Relaxed structures: Pd5SnSi

In Pd5SnSi, every Pd atom was replaced by Cu, Zn or Pt. Each began in the structure of Pd5SnSi, and the atoms and the lattice relaxed within its symmetry.

Pd5SnSi (P4/mmm), relaxed in LDA (VASP):
{"group": "P4/mmm", "cell": {"a": 3.926, "c": 6.84}, "sites": [["Pd", "1a", 0, 0, 0], ["Pd", "4i", 0, 0.5, 0.2943], ["Si", "1b", 0, 0, 0.5], ["Sn", "1c", 0.5, 0.5, 0]]}

Pd5SnSi (P4/mmm), relaxed in r2SCAN+SOC (our DFT code):
{"group": "P4/mmm", "cell": {"a": 3.973, "c": 6.937}, "sites": [["Pd", "1a", 0, 0, 0], ["Pd", "4i", 0, 0.5, 0.2957], ["Si", "1b", 0, 0, 0.5], ["Sn", "1c", 0.5, 0.5, 0]]}

Pd5SnSi (P4/mmm), relaxed in HISS (our DFT code):
{"group": "P4/mmm", "cell": {"a": 3.95, "c": 6.936}, "sites": [["Pd", "1a", 0, 0, 0], ["Pd", "4i", 0, 0.5, 0.2967], ["Si", "1b", 0, 0, 0.5], ["Sn", "1c", 0.5, 0.5, 0]]}

Pd5SnSi (P4/mmm), relaxed in vdW-DF (SIESTA):
{"group": "P4/mmm", "cell": {"a": 4.074, "c": 7.187}, "sites": [["Pd", "1a", 0, 0, 0], ["Pd", "4i", 0, 0.5, 0.298], ["Si", "1b", 0, 0, 0.5], ["Sn", "1c", 0.5, 0.5, 0]]}

Cu5SnSi (P4/mmm), relaxed in LDA (VASP):
{"group": "P4/mmm", "cell": {"a": 3.93, "c": 6.032}, "sites": [["Cu", "1a", 0, 0, 0], ["Cu", "4i", 0, 0.5, 0.2903], ["Si", "1b", 0, 0, 0.5], ["Sn", "1c", 0.5, 0.5, 0]]}

Cu5SnSi (P4/mmm), relaxed in r2SCAN+SOC (our DFT code):
{"group": "P4/mmm", "cell": {"a": 3.981, "c": 6.123}, "sites": [["Cu", "1a", 0, 0, 0], ["Cu", "4i", 0, 0.5, 0.2913], ["Si", "1b", 0, 0, 0.5], ["Sn", "1c", 0.5, 0.5, 0]]}

Cu5SnSi (P4/mmm), relaxed in HSE06 (our DFT code):
{"group": "P4/mmm", "cell": {"a": 4.02, "c": 6.186}, "sites": [["Cu", "1a", 0, 0, 0], ["Cu", "4i", 0, 0.5, 0.2925], ["Si", "1b", 0, 0, 0.5], ["Sn", "1c", 0.5, 0.5, 0]]}

Cu5SnSi (P4/mmm), relaxed in HISS (our DFT code):
{"group": "P4/mmm", "cell": {"a": 4.01, "c": 6.158}, "sites": [["Cu", "1a", 0, 0, 0], ["Cu", "4i", 0, 0.5, 0.2924], ["Si", "1b", 0, 0, 0.5], ["Sn", "1c", 0.5, 0.5, 0]]}

Cu5SnSi (P4/mmm), relaxed in vdW-DF (SIESTA):
{"group": "P4/mmm", "cell": {"a": 4.106, "c": 6.34}, "sites": [["Cu", "1a", 0, 0, 0], ["Cu", "4i", 0, 0.5, 0.2929], ["Si", "1b", 0, 0, 0.5], ["Sn", "1c", 0.5, 0.5, 0]]}

Zn5SnSi (P4/mmm), unstable to distortion according to a learned potential, relaxed in PBEsol (our DFT code):
{"group": "P4/mmm", "cell": {"a": 4.003, "c": 7.471}, "sites": [["Si", "1b", 0, 0, 0.5], ["Sn", "1c", 0.5, 0.5, 0], ["Zn", "1a", 0, 0, 0], ["Zn", "4i", 0, 0.5, 0.2912]]}

Zn5SnSi (P4/mmm), unstable to distortion according to a learned potential, relaxed in LDA (VASP):
{"group": "P4/mmm", "cell": {"a": 3.956, "c": 7.413}, "sites": [["Si", "1b", 0, 0, 0.5], ["Sn", "1c", 0.5, 0.5, 0], ["Zn", "1a", 0, 0, 0], ["Zn", "4i", 0, 0.5, 0.2903]]}

Zn5SnSi (P4/mmm), unstable to distortion according to a learned potential, relaxed in r2SCAN+SOC (our DFT code):
{"group": "P4/mmm", "cell": {"a": 4.033, "c": 7.47}, "sites": [["Si", "1b", 0, 0, 0.5], ["Sn", "1c", 0.5, 0.5, 0], ["Zn", "1a", 0, 0, 0], ["Zn", "4i", 0, 0.5, 0.2913]]}

Zn5SnSi (P4/mmm), unstable to distortion according to a learned potential, relaxed in HSE06 (our DFT code):
{"group": "P4/mmm", "cell": {"a": 4.073, "c": 7.604}, "sites": [["Si", "1b", 0, 0, 0.5], ["Sn", "1c", 0.5, 0.5, 0], ["Zn", "1a", 0, 0, 0], ["Zn", "4i", 0, 0.5, 0.2933]]}

Zn5SnSi (P4/mmm), unstable to distortion according to a learned potential, relaxed in HISS (our DFT code):
{"group": "P4/mmm", "cell": {"a": 4.051, "c": 7.562}, "sites": [["Si", "1b", 0, 0, 0.5], ["Sn", "1c", 0.5, 0.5, 0], ["Zn", "1a", 0, 0, 0], ["Zn", "4i", 0, 0.5, 0.2931]]}

Zn5SnSi (P4/mmm), unstable to distortion according to a learned potential, relaxed in vdW-DF (SIESTA):
{"group": "P4/mmm", "cell": {"a": 4.128, "c": 7.693}, "sites": [["Si", "1b", 0, 0, 0.5], ["Sn", "1c", 0.5, 0.5, 0], ["Zn", "1a", 0, 0, 0], ["Zn", "4i", 0, 0.5, 0.2932]]}

Pt5SnSi (P4/mmm), relaxed in r2SCAN (our DFT code):
{"group": "P4/mmm", "cell": {"a": 3.978, "c": 7.045}, "sites": [["Pt", "1a", 0, 0, 0], ["Pt", "4i", 0, 0.5, 0.2958], ["Si", "1b", 0, 0, 0.5], ["Sn", "1c", 0.5, 0.5, 0]]}

Pt5SnSi (P4/mmm), relaxed in PBEsol (our DFT code):
{"group": "P4/mmm", "cell": {"a": 3.964, "c": 7.006}, "sites": [["Pt", "1a", 0, 0, 0], ["Pt", "4i", 0, 0.5, 0.2952], ["Si", "1b", 0, 0, 0.5], ["Sn", "1c", 0.5, 0.5, 0]]}

Pt5SnSi (P4/mmm), relaxed in r2SCAN+SOC (our DFT code):
{"group": "P4/mmm", "cell": {"a": 3.977, "c": 7.035}, "sites": [["Pt", "1a", 0, 0, 0], ["Pt", "4i", 0, 0.5, 0.2955], ["Si", "1b", 0, 0, 0.5], ["Sn", "1c", 0.5, 0.5, 0]]}

Pt5SnSi (P4/mmm), relaxed in HSE06 (our DFT code):
{"group": "P4/mmm", "cell": {"a": 3.97, "c": 7.018}, "sites": [["Pt", "1a", 0, 0, 0], ["Pt", "4i", 0, 0.5, 0.2958], ["Si", "1b", 0, 0, 0.5], ["Sn", "1c", 0.5, 0.5, 0]]}

Pt5SnSi (P4/mmm), relaxed in HISS (our DFT code):
{"group": "P4/mmm", "cell": {"a": 3.952, "c": 7.0}, "sites": [["Pt", "1a", 0, 0, 0], ["Pt", "4i", 0, 0.5, 0.2959], ["Si", "1b", 0, 0, 0.5], ["Sn", "1c", 0.5, 0.5, 0]]}

Pt5SnSi (P4/mmm), relaxed in vdW-DF (SIESTA):
{"group": "P4/mmm", "cell": {"a": 4.071, "c": 7.241}, "sites": [["Pt", "1a", 0, 0, 0], ["Pt", "4i", 0, 0.5, 0.2975], ["Si", "1b", 0, 0, 0.5], ["Sn", "1c", 0.5, 0.5, 0]]}

Zn5SnSi (P4/mmm), held on the lattice of Pd5SnSi, relaxed in r2SCAN (our DFT code):
{"group": "P4/mmm", "cell": {"a": 3.974, "c": 6.935}, "sites": [["Si", "1b", 0, 0, 0.5], ["Sn", "1c", 0.5, 0.5, 0], ["Zn", "1a", 0, 0, 0], ["Zn", "4i", 0, 0.5, 0.2897]]}

Zn5SnSi (P4/mmm), held on the lattice of Pd5SnSi, relaxed in PBEsol (our DFT code):
{"group": "P4/mmm", "cell": {"a": 3.952, "c": 6.888}, "sites": [["Si", "1b", 0, 0, 0.5], ["Sn", "1c", 0.5, 0.5, 0], ["Zn", "1a", 0, 0, 0], ["Zn", "4i", 0, 0.5, 0.2895]]}

Zn5SnSi (P4/mmm), held on the lattice of Pd5SnSi, relaxed in LDA (VASP):
{"group": "P4/mmm", "cell": {"a": 3.926, "c": 6.84}, "sites": [["Si", "1b", 0, 0, 0.5], ["Sn", "1c", 0.5, 0.5, 0], ["Zn", "1a", 0, 0, 0], ["Zn", "4i", 0, 0.5, 0.2889]]}

Zn5SnSi (P4/mmm), held on the lattice of Pd5SnSi, relaxed in r2SCAN+SOC (our DFT code):
{"group": "P4/mmm", "cell": {"a": 3.974, "c": 6.937}, "sites": [["Si", "1b", 0, 0, 0.5], ["Sn", "1c", 0.5, 0.5, 0], ["Zn", "1a", 0, 0, 0], ["Zn", "4i", 0, 0.5, 0.2897]]}

Zn5SnSi (P4/mmm), held on the lattice of Pd5SnSi, relaxed in HSE06 (our DFT code):
{"group": "P4/mmm", "cell": {"a": 3.961, "c": 6.947}, "sites": [["Si", "1b", 0, 0, 0.5], ["Sn", "1c", 0.5, 0.5, 0], ["Zn", "1a", 0, 0, 0], ["Zn", "4i", 0, 0.5, 0.2902]]}

Zn5SnSi (P4/mmm), held on the lattice of Pd5SnSi, relaxed in HISS (our DFT code):
{"group": "P4/mmm", "cell": {"a": 3.95, "c": 6.936}, "sites": [["Si", "1b", 0, 0, 0.5], ["Sn", "1c", 0.5, 0.5, 0], ["Zn", "1a", 0, 0, 0], ["Zn", "4i", 0, 0.5, 0.29]]}

Zn5SnSi (P4/mmm), held on the lattice of Pd5SnSi, relaxed in vdW-DF (SIESTA):
{"group": "P4/mmm", "cell": {"a": 4.074, "c": 7.187}, "sites": [["Si", "1b", 0, 0, 0.5], ["Sn", "1c", 0.5, 0.5, 0], ["Zn", "1a", 0, 0, 0], ["Zn", "4i", 0, 0.5, 0.2897]]}
